Tetragonal Ti2FePt9 from first principles

Ti2FePt9 was derived from Zr2FeNi9 (P4/mmm) by replacing Zr by Ti, then replacing Ni by Pt.

Method
We optimised the atoms and lattice with plane-wave PBEsol, keeping the symmetry. For comparison we relaxed it with the hybrid HSE06 and the machine-learned potential PET-OMat-S.

Computing times, on virtual CPUs of a shared AMD EPYC server
Method | k-points | One run
PBEsol | 8×8×3 | 92 s on 1 CPU
r2SCAN | 8×8×3 | 96 s on 1 CPU
HSE06 | 8×8×3 | 80 s on 16 CPUs
PET-OMat-S | n/a | under 1 s on 1 CPU
PBEsol+DMFT (w2dynamics) | 10×10×4 | not given
One run is the wall time to compute the 12-atom cell from scratch, at fixed geometry with those k-points, plus any analysis of its bands, orbitals and charges, which differs between methods. DMFT's k-points and times are for primitive cells, which can have fewer atoms, and one run covers its bands and all the iterations of its loop.

HSE06 tends to make a metal's bands too wide and its moments too large, so a GGA is often nearer to measurement. The density of states is a broadened average over interpolated bands, and can be 20% or more from the value at the Fermi level itself. Bulk Ti2FePt9 was computed with parallel spins. At its relaxed geometry under PBEsol, the lower of two antiparallel starts ends about 20 meV per magnetic atom lower, so the moment, gap and stability given are not the ground state's.

Structure
data_Ti2FePt9
_symmetry_space_group_name_H-M 'P4/mmm'
_symmetry_Int_Tables_number 123
_cell_length_a 3.889
_cell_length_b 3.889
_cell_length_c 11.638
_cell_angle_alpha 90
_cell_angle_beta 90
_cell_angle_gamma 90
loop_
_atom_site_label
_atom_site_fract_x
_atom_site_fract_y
_atom_site_fract_z
Fe1 0 0 0
Pt1 0.5 0.5 0
Pt2 0 0.5 0.5
Pt3 0.5 0.5 0.3334
Pt4 0 0.5 0.1667
Ti1 0 0 0.3292

Stability
At 0 K, PBEsol finds no imaginary vibration at the zone centre.

Properties
Formation energy (eV/atom): PBEsol gives −0.665, HSE06 gives −0.849, PET-OMat-S gives −0.655
Spin moment per atom (μB): PBEsol gives 0.40, HSE06 gives 0.45
Volume per atom (Å³): PBEsol gives 14.67, HSE06 gives 14.84, PET-OMat-S gives 15.20
Bulk modulus (GPa): PBEsol gives 264, PET-OMat-S gives 219
Density of states within 0.4 eV of E_F (states/eV per atom): PBEsol gives 0.72, HSE06 gives 0.34

It has no band gap in PBEsol, and the states at the Fermi level are mainly Pt d and Fe d. It has none in HSE06 either. Dynamical mean-field theory (PBEsol+DMFT in w2dynamics; U = 6.6 eV and J = 0.82 eV on Fe d; U = 3.7 eV and J = 0.57 eV on Ti d) describes the paramagnet at 600 K. Such results depend on U and J. The paramagnet is a bad metal, in which d electrons of Fe scatter too strongly to form quasiparticles, so it has no mass enhancement. It has unscreened d moments of up to 2.9 μB.